Relaxed structures: Sn2TiTe2Se4

Biaxial strain was applied to Sn2TiTe2Se4 in the (001) plane. Positive strain is tensile. Indices refer to the conventional cell of the ordered crystal (C2/m). On the hexagonal axes of the simpler crystal in which Te and Se aren't told apart, (001) is of the type {0001}. The atoms and the rest of the lattice relaxed, so that the only stress is the imposed one.

Sn2TiTe2Se4 (C2/m), relaxed in r2SCAN+rVV10 (VASP):
{"group": "C2/m", "cell": {"a": 6.84, "b": 11.55, "c": 6.218, "beta": 91.69}, "sites": [["Se", "8j", 0.1632, 0.1573, 0.2411], ["Sn", "4g", 0, 0.328, 0], ["Te", "4i", 0.1849, 0.5, 0.2817], ["Ti", "2a", 0, 0, 0]]}

Sn2TiTe2Se4 (C2/m), relaxed in rev-vdW-DF2 (VASP) (doubtful: it relaxed to a cell whose proportions differ from the given one's by over 8%):
{"group": "C2/m", "cell": {"a": 6.981, "b": 11.739, "c": 5.875, "beta": 92.06}, "sites": [["Se", "8j", 0.1614, 0.1534, 0.2539], ["Sn", "4g", 0, 0.3287, 0], ["Te", "4i", 0.1937, 0.5, 0.3005], ["Ti", "2a", 0, 0, 0]]}

Sn2TiTe2Se4 (C2/m), -1% biaxial strain in the (001) plane, relaxed in r2SCAN+rVV10 (VASP):
{"group": "C2/m", "cell": {"a": 6.771, "b": 11.432, "c": 6.317, "beta": 91.81}, "sites": [["Se", "8j", 0.1639, 0.1576, 0.2401], ["Sn", "4g", 0, 0.3283, 0], ["Te", "4i", 0.1851, 0.5, 0.2802], ["Ti", "2a", 0, 0, 0]]}

Sn2TiTe2Se4 (C2/m), -1% biaxial strain in the (001) plane, relaxed in rev-vdW-DF2 (VASP):
{"group": "C2/m", "cell": {"a": 6.91, "b": 11.621, "c": 5.973, "beta": 91.52}, "sites": [["Se", "8j", 0.16, 0.1539, 0.2528], ["Sn", "4g", 0, 0.3288, 0], ["Te", "4i", 0.1916, 0.5, 0.2982], ["Ti", "2a", 0, 0, 0]]}

Sn2TiTe2Se4 (C2/m), -2% biaxial strain in the (001) plane, relaxed in r2SCAN+rVV10 (VASP):
{"group": "C2/m", "cell": {"a": 6.702, "b": 11.316, "c": 6.44, "beta": 91.88}, "sites": [["Se", "8j", 0.1641, 0.1578, 0.2384], ["Sn", "4g", 0, 0.3287, 0], ["Te", "4i", 0.1848, 0.5, 0.278], ["Ti", "2a", 0, 0, 0]]}

Sn2TiTe2Se4 (C2/m), -2% biaxial strain in the (001) plane, relaxed in rev-vdW-DF2 (VASP) (doubtful: it relaxed to a cell whose proportions differ from the given one's by over 8%):
{"group": "C2/m", "cell": {"a": 6.84, "b": 11.504, "c": 6.071, "beta": 90.97}, "sites": [["Se", "8j", 0.1582, 0.1542, 0.2516], ["Sn", "4g", 0, 0.329, 0], ["Te", "4i", 0.1892, 0.5, 0.2963], ["Ti", "2a", 0, 0, 0]]}

Sn2TiTe2Se4 (C2/m), -3% biaxial strain in the (001) plane, relaxed in r2SCAN+rVV10 (VASP):
{"group": "C2/m", "cell": {"a": 6.634, "b": 11.201, "c": 6.542, "beta": 91.9}, "sites": [["Se", "8j", 0.1641, 0.1578, 0.2373], ["Sn", "4g", 0, 0.3291, 0], ["Te", "4i", 0.185, 0.5, 0.2767], ["Ti", "2a", 0, 0, 0]]}

Sn2TiTe2Se4 (C2/m), -3% biaxial strain in the (001) plane, relaxed in rev-vdW-DF2 (VASP) (doubtful: it relaxed to a cell whose proportions differ from the given one's by over 8%):
{"group": "C2/m", "cell": {"a": 6.77, "b": 11.387, "c": 6.162, "beta": 90.76}, "sites": [["Se", "8j", 0.1574, 0.1544, 0.251], ["Sn", "4g", 0, 0.3293, 0], ["Te", "4i", 0.1884, 0.5, 0.2949], ["Ti", "2a", 0, 0, 0]]}

Sn2TiTe2Se4 (C2/m), -3% biaxial strain in the (001) plane, other dimensions held, relaxed in r2SCAN+rVV10 (VASP):
{"group": "C2/m", "cell": {"a": 6.635, "b": 11.201, "c": 6.22, "beta": 91.67}, "sites": [["Se", "8j", 0.1633, 0.1579, 0.2483], ["Sn", "4g", 0, 0.329, 0], ["Te", "4i", 0.1863, 0.5, 0.2878], ["Ti", "2a", 0, 0, 0]]}

Sn2TiTe2Se4 (C2/m), -3% biaxial strain in the (001) plane, other dimensions held, relaxed in rev-vdW-DF2 (VASP) (doubtful: it relaxed to a cell whose proportions differ from the given one's by over 8%):
{"group": "C2/m", "cell": {"a": 6.77, "b": 11.387, "c": 5.876, "beta": 92.03}, "sites": [["Se", "8j", 0.1614, 0.155, 0.2615], ["Sn", "4g", 0, 0.3294, 0], ["Te", "4i", 0.1937, 0.5, 0.3044], ["Ti", "2a", 0, 0, 0]]}
